Relaxed structures: CdSe

A uniaxial stress strained CdSe along [0001]. Positive strain is tensile. The atoms and the rest of the lattice relaxed, so that the only stress is the imposed one.

CdSe (P63mc), -3% uniaxial strain along [0001], relaxed in PBEsol (GPAW):
{"group": "P6_3mc", "cell": {"a": 4.338, "c": 6.802}, "sites": [["Cd", "2b", "1/3", "2/3", 0.9955], ["Se", "2b", "1/3", "2/3", 0.3804]]}

CdSe (P63mc), -1.5% uniaxial strain along [0001], relaxed in PBEsol (GPAW):
{"group": "P6_3mc", "cell": {"a": 4.316, "c": 6.908}, "sites": [["Cd", "2b", "1/3", "2/3", 0.9979], ["Se", "2b", "1/3", "2/3", 0.378]]}

CdSe (P63mc), +1.5% uniaxial strain along [0001], relaxed in PBEsol (GPAW):
{"group": "P6_3mc", "cell": {"a": 4.275, "c": 7.118}, "sites": [["Cd", "2b", "1/3", "2/3", 0.0022], ["Se", "2b", "1/3", "2/3", 0.3737]]}

CdSe (P63mc), +3% uniaxial strain along [0001], relaxed in PBEsol (GPAW):
{"group": "P6_3mc", "cell": {"a": 4.256, "c": 7.223}, "sites": [["Cd", "2b", "1/3", "2/3", 0.004], ["Se", "2b", "1/3", "2/3", 0.3719]]}

CdSe (P63mc), +3% uniaxial strain along [0001], other dimensions held, relaxed in PBEsol (GPAW):
{"group": "P6_3mc", "cell": {"a": 4.296, "c": 7.223}, "sites": [["Cd", "2b", "1/3", "2/3", 0.0029], ["Se", "2b", "1/3", "2/3", 0.3729]]}
